Relaxed structures: GaAlN2

In GaAlN2, one N atom in 14 (next to 1 Al and 3 Ga) was replaced by C or P. All runs used one cell of 28 atoms, in which the atoms and the lattice relaxed.

GaAlN2 (R3m), relaxed in r2SCAN (GPAW):
{"group": "R3m", "cell": {"a": 3.154, "c": 15.458}, "sites": [["Al", "3a", 0, 0, 0.4997], ["Ga", "3a", 0, 0, 0.0004], ["N", "3a", 0, 0, 0.1283], ["N", "3a", 0, 0, 0.6216]]}

C substituting for N (next to 1 Al and 3 Ga) in GaAlN2 (R3m), 1 in 14, spin-polarized, relaxed in PBE (VASP):
{"group": "R3", "cell": {"a": 8.377, "c": 15.634}, "sites": [["Al", "3a", 0, 0, 0.068], ["Al", "9b", 0.0489, 0.8101, 0.7381], ["Al", "9b", 0.1432, 0.4284, 0.0711], ["C", "3a", 0, 0, 0.1925], ["Ga", "3a", 0, 0, 0.5729], ["Ga", "9b", 0.0472, 0.8095, 0.24], ["Ga", "9b", 0.1413, 0.4273, 0.5715], ["N", "3a", 0, 0, 0.6995], ["N", "9b", 0.0473, 0.8105, 0.8602], ["N", "9b", 0.048, 0.8081, 0.3674], ["N", "9b", 0.1409, 0.4267, 0.6974], ["N", "9b", 0.1443, 0.4298, 0.1934]]}

P substituting for N (next to 1 Al and 3 Ga) in GaAlN2 (R3m), 1 in 14, relaxed in PBE (VASP):
{"group": "R3", "cell": {"a": 8.497, "c": 15.769}, "sites": [["Al", "3a", 0, 0, 0.0531], ["Al", "9b", 0.05, 0.8123, 0.7397], ["Al", "9b", 0.144, 0.429, 0.0711], ["Ga", "3a", 0, 0, 0.5724], ["Ga", "9b", 0.0533, 0.7865, 0.2441], ["Ga", "9b", 0.1355, 0.4271, 0.5693], ["N", "3a", 0, 0, 0.7], ["N", "9b", 0.0403, 0.8102, 0.8609], ["N", "9b", 0.0487, 0.8047, 0.3698], ["N", "9b", 0.1378, 0.4241, 0.6954], ["N", "9b", 0.1459, 0.4354, 0.1928], ["P", "3a", 0, 0, 0.1951]]}

P substituting for N (next to 1 Al and 3 Ga) in GaAlN2 (R3m), 1 in 14, relaxed in r2SCAN (GPAW):
{"group": "R3", "cell": {"a": 8.468, "c": 15.723}, "sites": [["Al", "3a", 0, 0, 0.2326], ["Al", "9b", 0.0482, 0.2375, 0.8812], ["Al", "9b", 0.1456, 0.7166, 0.2127], ["Ga", "3a", 0, 0, 0.7131], ["Ga", "9b", 0.0417, 0.2396, 0.3829], ["Ga", "9b", 0.1195, 0.72, 0.708], ["N", "3a", 0, 0, 0.5855], ["N", "9b", 0.0438, 0.2313, 0.7602], ["N", "9b", 0.0469, 0.2424, 0.2567], ["N", "9b", 0.1379, 0.7153, 0.5821], ["N", "9b", 0.1437, 0.7069, 0.0921], ["P", "3a", 0, 0, 0.0909]]}
